Relaxed structures: VW3

In VW3, a fraction x of the W atoms was replaced by Cr. Every composition used one cell of 12 atoms with 9 of these sites, and the atoms and the lattice relaxed.

VW3 (I4/mmm), relaxed in r2SCAN (our DFT code):
{"group": "I4/mmm", "cell": {"a": 4.415, "c": 6.248}, "sites": [["V", "2a", 0, 0, 0], ["W", "2b", 0, 0, 0.5], ["W", "4d", 0, 0.5, 0.25]]}

VW3 (I4/mmm), relaxed in PBEsol (our DFT code):
{"group": "I4/mmm", "cell": {"a": 4.393, "c": 6.215}, "sites": [["V", "2a", 0, 0, 0], ["W", "2b", 0, 0, 0.5], ["W", "4d", 0, 0.5, 0.25]]}

VW3 (started in I4/mmm), relaxed in BEEF-vdW (VASP):
{"group": "Immm", "cell": {"a": 4.44, "b": 4.442, "c": 6.286}, "sites": [["V", "2a", 0, 0, 0], ["W", "2c", 0, 0, 0.5], ["W", "4j", 0, 0.5, 0.25]]}

VW3 (started in I4/mmm), relaxed in r2SCAN+rVV10 (our DFT code):
{"group": "Immm", "cell": {"a": 4.403, "b": 4.404, "c": 6.233}, "sites": [["V", "2a", 0, 0, 0], ["W", "2c", 0, 0, 0.5], ["W", "4j", 0, 0.5, 0.25]]}

VW3 (started in I4/mmm), relaxed in HSE06 (our DFT code):
{"group": "Immm", "cell": {"a": 4.401, "b": 4.405, "c": 6.234}, "sites": [["V", "2a", 0, 0, 0], ["W", "2c", 0, 0, 0.5], ["W", "4j", 0, 0.5, 0.25]]}

V3Cr2W7 (Immm), relaxed in PBEsol (our DFT code):
{"group": "Immm", "cell": {"a": 4.317, "b": 6.108, "c": 12.934}, "sites": [["Cr", "4j", 0, 0.5, 0.3329], ["V", "2a", 0, 0, 0], ["V", "4i", 0, 0, 0.3326], ["W", "2d", 0, 0.5, 0], ["W", "4h", 0, 0.2561, 0.5], ["W", "8l", 0, 0.2469, 0.1691]]}

V3Cr2W7 (Immm), relaxed in BEEF-vdW (VASP):
{"group": "Immm", "cell": {"a": 4.366, "b": 6.179, "c": 13.081}, "sites": [["Cr", "4j", 0, 0.5, 0.3329], ["V", "2a", 0, 0, 0], ["V", "4i", 0, 0, 0.3329], ["W", "2d", 0, 0.5, 0], ["W", "4h", 0, 0.2562, 0.5], ["W", "8l", 0, 0.2468, 0.1691]]}

V3Cr4W5 (Imm2), relaxed in PBEsol (our DFT code):
{"group": "Imm2", "cell": {"a": 4.252, "b": 12.732, "c": 6.012}, "sites": [["Cr", "2b", 0, 0.5, 0.2488], ["Cr", "2b", 0, 0.5, 0.7505], ["Cr", "4d", 0, 0.1654, 0.2504], ["V", "2a", 0, 0, 0.0052], ["V", "4d", 0, 0.3357, 0.9976], ["W", "2a", 0, 0, 0.4923], ["W", "4d", 0, 0.1663, 0.7498], ["W", "4d", 0, 0.3364, 0.5039]]}

V3Cr4W5 (Imm2), relaxed in BEEF-vdW (VASP):
{"group": "Imm2", "cell": {"a": 4.302, "b": 12.88, "c": 6.083}, "sites": [["Cr", "2b", 0, 0.5, 0.2495], ["Cr", "2b", 0, 0.5, 0.7514], ["Cr", "4d", 0, 0.1658, 0.7496], ["V", "2a", 0, 0, 0.9944], ["V", "4d", 0, 0.3358, 0.0026], ["W", "2a", 0, 0, 0.5079], ["W", "4d", 0, 0.1663, 0.2501], ["W", "4d", 0, 0.3364, 0.4961]]}

V3Cr4W5 (Imm2), relaxed in r2SCAN+rVV10 (our DFT code):
{"group": "Imm2", "cell": {"a": 4.265, "b": 12.767, "c": 6.03}, "sites": [["Cr", "2b", 0, 0.5, 0.2496], ["Cr", "2b", 0, 0.5, 0.7512], ["Cr", "4d", 0, 0.1655, 0.7496], ["V", "2a", 0, 0, 0.9947], ["V", "4d", 0, 0.3358, 0.0025], ["W", "2a", 0, 0, 0.5079], ["W", "4d", 0, 0.1664, 0.2501], ["W", "4d", 0, 0.3364, 0.4961]]}

V3Cr4W5 (Imm2), relaxed in HSE06 (our DFT code):
{"group": "Imm2", "cell": {"a": 4.266, "b": 12.731, "c": 6.024}, "sites": [["Cr", "2b", 0, 0.5, 0.2497], ["Cr", "2b", 0, 0.5, 0.7517], ["Cr", "4d", 0, 0.1655, 0.7496], ["V", "2a", 0, 0, 0.9939], ["V", "4d", 0, 0.3362, 0.0025], ["W", "2a", 0, 0, 0.5094], ["W", "4d", 0, 0.1664, 0.2499], ["W", "4d", 0, 0.337, 0.4956]]}

V3Cr7W2 (Immm), relaxed in PBEsol (our DFT code):
{"group": "Immm", "cell": {"a": 4.121, "b": 5.827, "c": 12.338}, "sites": [["Cr", "2d", 0, 0.5, 0], ["Cr", "4h", 0, 0.2433, 0.5], ["Cr", "8l", 0, 0.2533, 0.1638], ["V", "2a", 0, 0, 0], ["V", "4i", 0, 0, 0.3356], ["W", "4j", 0, 0.5, 0.3335]]}

V3Cr7W2 (Immm), relaxed in BEEF-vdW (VASP):
{"group": "Immm", "cell": {"a": 4.173, "b": 5.897, "c": 12.485}, "sites": [["Cr", "2d", 0, 0.5, 0], ["Cr", "4h", 0, 0.2431, 0.5], ["Cr", "8l", 0, 0.2534, 0.1638], ["V", "2a", 0, 0, 0], ["V", "4i", 0, 0, 0.3352], ["W", "4j", 0, 0.5, 0.3336]]}

VCr3 (Immm), relaxed in r2SCAN (our DFT code):
{"group": "Immm", "cell": {"a": 4.042, "b": 4.05, "c": 5.722}, "sites": [["Cr", "2c", 0, 0, 0.5], ["Cr", "4j", 0, 0.5, 0.25], ["V", "2a", 0, 0, 0]]}

VCr3 (Immm), relaxed in PBEsol (our DFT code):
{"group": "Immm", "cell": {"a": 4.021, "b": 4.025, "c": 5.688}, "sites": [["Cr", "2c", 0, 0, 0.5], ["Cr", "4j", 0, 0.5, 0.25], ["V", "2a", 0, 0, 0]]}

VCr3 (Immm), relaxed in BEEF-vdW (VASP):
{"group": "Immm", "cell": {"a": 4.07, "b": 4.077, "c": 5.759}, "sites": [["Cr", "2c", 0, 0, 0.5], ["Cr", "4j", 0, 0.5, 0.25], ["V", "2a", 0, 0, 0]]}

VCr3 (Immm), relaxed in r2SCAN+rVV10 (our DFT code):
{"group": "Immm", "cell": {"a": 4.033, "b": 4.04, "c": 5.709}, "sites": [["Cr", "2c", 0, 0, 0.5], ["Cr", "4j", 0, 0.5, 0.25], ["V", "2a", 0, 0, 0]]}
